Relaxed structures: AlB5N6

In AlB5N6, every Al atom was replaced by Sc, In or Sb. Each began in the structure of AlB5N6, and the atoms and the lattice relaxed within its symmetry.

InB5N6 (P-6m2), unstable to distortion according to a learned potential, relaxed in PBE+D3(BJ):
{"group": "P-6m2", "cell": {"a": 2.829, "c": 19.78}, "sites": [["B", "1a", 0, 0, 0], ["B", "2g", 0, 0, 0.1717], ["B", "2g", 0, 0, 0.333], ["In", "1b", 0, 0, 0.5], ["N", "1c", "1/3", "2/3", 0], ["N", "1f", "2/3", "1/3", 0.5], ["N", "2h", "1/3", "2/3", 0.3342], ["N", "2i", "2/3", "1/3", 0.1717]]}

SbB5N6 (P-6m2), unstable to distortion according to a learned potential, relaxed in PBE+D3(BJ):
{"group": "P-6m2", "cell": {"a": 2.848, "c": 18.812}, "sites": [["B", "1a", 0, 0, 0], ["B", "2g", 0, 0, 0.1831], ["B", "2g", 0, 0, 0.361], ["N", "1c", "1/3", "2/3", 0], ["N", "1f", "2/3", "1/3", 0.5], ["N", "2h", "1/3", "2/3", 0.3565], ["N", "2i", "2/3", "1/3", 0.1831], ["Sb", "1b", 0, 0, 0.5]]}
